Relaxed structures: Mn3Si

The amount of Ir in Mn3Si was varied, by putting it in place of one Mn atom (next to 8 Mn) in cells of 32, 16 and 8 atoms. In each cell the atoms and the lattice relaxed.

Ir substituting for Mn (next to 8 Mn) in Mn3Si (Fm-3m), 8.33% Ir, spin-polarized, relaxed in PBEsol (Quantum ESPRESSO) (doubtful):
{"group": "Pm-3m", "cell": {"a": 5.608}, "sites": [["Ir", "1a", 0, 0, 0], ["Mn", "3c", 0, 0.5, 0.5], ["Mn", "8g", 0.2531, 0.2531, 0.2531], ["Si", "1b", 0.5, 0.5, 0.5], ["Si", "3d", 0, 0, 0.5]]}

Ir substituting for Mn (next to 8 Mn) in Mn3Si (Fm-3m), 8.33% Ir, spin-polarized, relaxed in r2SCAN (VASP) (doubtful):
{"group": "Pm-3m", "cell": {"a": 5.86}, "sites": [["Ir", "1a", 0, 0, 0], ["Mn", "3c", 0, 0.5, 0.5], ["Mn", "8g", 0.2555, 0.2555, 0.2555], ["Si", "1b", 0.5, 0.5, 0.5], ["Si", "3d", 0, 0, 0.5]]}

Ir substituting for Mn (next to 8 Mn) in Mn3Si (Fm-3m), 16.7% Ir, spin-polarized, relaxed in PBEsol (Quantum ESPRESSO):
8
Lattice="0 -2.5168 -2.5168 0 -2.5168 2.5168 -7.2017 0 0" pbc="T T T"
Mn -5.313 -1.258 -1.258
Mn -1.889 -1.258 -1.258
Mn -3.601 -2.517 0
Si 0 -2.517 0
Si -3.601 0 0
Ir 0 0 0
Mn -5.313 -1.258 1.258
Mn -1.889 -1.258 1.258

Ir substituting for Mn (next to 8 Mn) in Mn3Si (Fm-3m), 16.7% Ir, spin-polarized, relaxed in BEEF-vdW (VASP):
8
Lattice="0 -2.5678 -2.5678 0 -2.5678 2.5678 -7.2439 0 0" pbc="T T T"
Mn -5.342 -1.284 -1.284
Mn -1.902 -1.284 -1.284
Mn -3.622 -2.568 0
Si 0 -2.568 0
Si -3.622 0 0
Ir 0 0 0
Mn -5.342 -1.284 1.284
Mn -1.902 -1.284 1.284

Ir substituting for Mn (next to 8 Mn) in Mn3Si (Fm-3m), 16.7% Ir, spin-polarized, relaxed in r2SCAN (VASP) (doubtful):
8
Lattice="0 -2.6003 -2.6003 0 -2.6003 2.6003 -7.4156 0 0" pbc="T T T"
Mn -5.48 -1.3 -1.3
Mn -1.936 -1.3 -1.3
Mn -3.708 -2.6 0
Si 0 -2.6 0
Si -3.708 0 0
Ir 0 0 0
Mn -5.48 -1.3 1.3
Mn -1.936 -1.3 1.3
